Relaxed structures: SrLaAlO4

In SrLaAlO4, one O atom in 20 (site 2 of 3) was replaced by N or Br. All runs used one cell of 35 atoms, in which the atoms and the lattice relaxed.

N substituting for O (site 2 of 3) in SrLaAlO4 (I4mm), 1 in 20, spin-polarized, relaxed in PBEsol (Quantum ESPRESSO):
{"group": "I4", "cell": {"a": 8.411, "c": 12.462}, "sites": [["Al", "2a", 0, 0, 0.1979], ["Al", "8c", 0.0999, 0.6995, 0.6946], ["La", "2a", 0, 0, 0.838], ["La", "8c", 0.1008, 0.699, 0.3419], ["N", "2a", 0, 0, 0.0366], ["O", "2a", 0, 0, 0.3614], ["O", "4b", 0, 0.5, 0.2036], ["O", "8c", 0.0992, 0.6988, 0.8608], ["O", "8c", 0.0999, 0.6999, 0.5362], ["O", "8c", 0.1001, 0.2009, 0.2057], ["O", "8c", 0.1004, 0.2004, 0.7034], ["Sr", "2a", 0, 0, 0.5572], ["Sr", "8c", 0.1005, 0.6988, 0.0578]]}

Br substituting for O (site 2 of 3) in SrLaAlO4 (I4mm), 1 in 20, spin-polarized, relaxed in PBEsol (Quantum ESPRESSO):
{"group": "I4", "cell": {"a": 8.43, "c": 12.841}, "sites": [["Al", "2a", 0, 0, 0.2249], ["Al", "8c", 0.1053, 0.6955, 0.6949], ["Br", "2a", 0, 0, 0.027], ["La", "2a", 0, 0, 0.8147], ["La", "8c", 0.1064, 0.6935, 0.3449], ["O", "2a", 0, 0, 0.3685], ["O", "4b", 0, 0.5, 0.2025], ["O", "8c", 0.0969, 0.7016, 0.858], ["O", "8c", 0.0988, 0.1979, 0.2103], ["O", "8c", 0.0995, 0.2016, 0.698], ["O", "8c", 0.1055, 0.6963, 0.5383], ["Sr", "2a", 0, 0, 0.5535], ["Sr", "8c", 0.1085, 0.6811, 0.0572]]}
